Crystal record: Rb3NiH6 (Fm-3m)

This crystal was modelled from Rb3CoH6 (Fm-3m) by replacing Co by Ni.

Method
VASP relaxed the cell in r2SCAN, with PBE PAW potentials (H, Ni, Rb_sv), a 520 eV cutoff, Gaussian smearing of 0.1 eV. A copy was also relaxed with the hybrid HSE06 (VASP) and PBEsol (GPAW).

Computing times, on virtual CPUs of a shared Intel Xeon server
Method | k-points | One run
r2SCAN (VASP) | 7×7×7 | not given
r2SCAN (GPAW) | 7×7×7 | 8 min on 8 CPUs
PBEsol (GPAW) | 7×7×7 | 2.5 min on 2 CPUs
mBEEF (VASP) | 7×7×7 | not given
HSE06 (VASP) | 6×6×6 | not given
PBEsol+DMFT (w2dynamics) | 10×10×10 | not given
One run is the wall time to compute the 10-atom cell from scratch, at fixed geometry with those k-points, plus any analysis of its bands, orbitals and charges, which differs between methods. HSE06 (VASP) takes its exact exchange from every second k-point along each axis. DMFT's k-points and times are for primitive cells, which can have fewer atoms, and one run covers its bands and all the iterations of its loop.

The properties listed below are for a state with no moment on Ni. HSE06 tends to make a metal's bands too wide and its moments too large, so a GGA is often nearer to measurement. The density of states is a broadened average over interpolated bands, and can be 20% or more from the value at the Fermi level itself.

Structure
The crystal is cubic (Fm-3m). Its primitive cell in JSON:
{"lattice_angstrom": [[-3.0517, 1.7619, 4.9833], [0.0, -3.5237, 4.9833], [3.0517, 1.7619, 4.9833]], "species": ["H", "H", "H", "H", "H", "H", "Ni", "Rb", "Rb", "Rb"], "fractional": [[0.682, 0.318, 0.318], [0.318, 0.682, 0.682], [0.318, 0.682, 0.318], [0.682, 0.318, 0.682], [0.318, 0.318, 0.682], [0.682, 0.682, 0.318], [0.5, 0.5, 0.5], [0.0, 0.0, 0.0], [0.25, 0.25, 0.25], [0.75, 0.75, 0.75]]}

Stability
At 0 K, local-orbital AM05 in the program SIESTA finds no imaginary vibration at the zone centre.

Properties
Property | r2SCAN | HSE06 | PBEsol
Formation energy (eV/atom) | −0.171 | −0.108 | −0.157
Volume per atom (Å³) | 16.08 | 16.48 | 15.66
Bulk modulus (GPa) | 21 | n/a | 21
Density of states at E_F (states/eV per atom) | 0.35 | 0.19 | 0.32
Shear modulus (GPa) | 10 | n/a | 11

It has no band gap in r2SCAN, and the states at the Fermi level are mainly Ni d. It has none in HSE06 either. Dynamical mean-field theory (PBEsol+DMFT in w2dynamics; U = 8.5 eV and J = 0.93 eV on Ni d) describes the paramagnet at 600 K. Such results depend on U and J. The paramagnet is a Fermi liquid. It has a mass enhancement of 1.1 and no large unscreened d moment.